Relaxed structures: Ge4SSe2Te

In Ge4SSe2Te, every Ge atom was replaced by Cd, Sn or Pb. Each began in the structure of Ge4SSe2Te, and the atoms and the lattice relaxed within its symmetry.

Sn4SSe2Te (Pm), held on the lattice of Ge4SSe2Te, relaxed in rev-vdW-DF2 (VASP):
{"group": "Pm", "cell": {"a": 4.45, "b": 3.919, "c": 11.072, "beta": 90.65}, "sites": [["S", "1a", 0.4725, 0, 0.8588], ["Se", "1a", 0.0222, 0, 0.3545], ["Se", "1b", 0.516, 0.5, 0.136], ["Sn", "1a", 0.0839, 0, 0.1112], ["Sn", "1a", 0.4682, 0, 0.6228], ["Sn", "1b", 0.582, 0.5, 0.3824], ["Sn", "1b", 0.8653, 0.5, 0.8969], ["Te", "1b", 0.9899, 0.5, 0.6374]]}
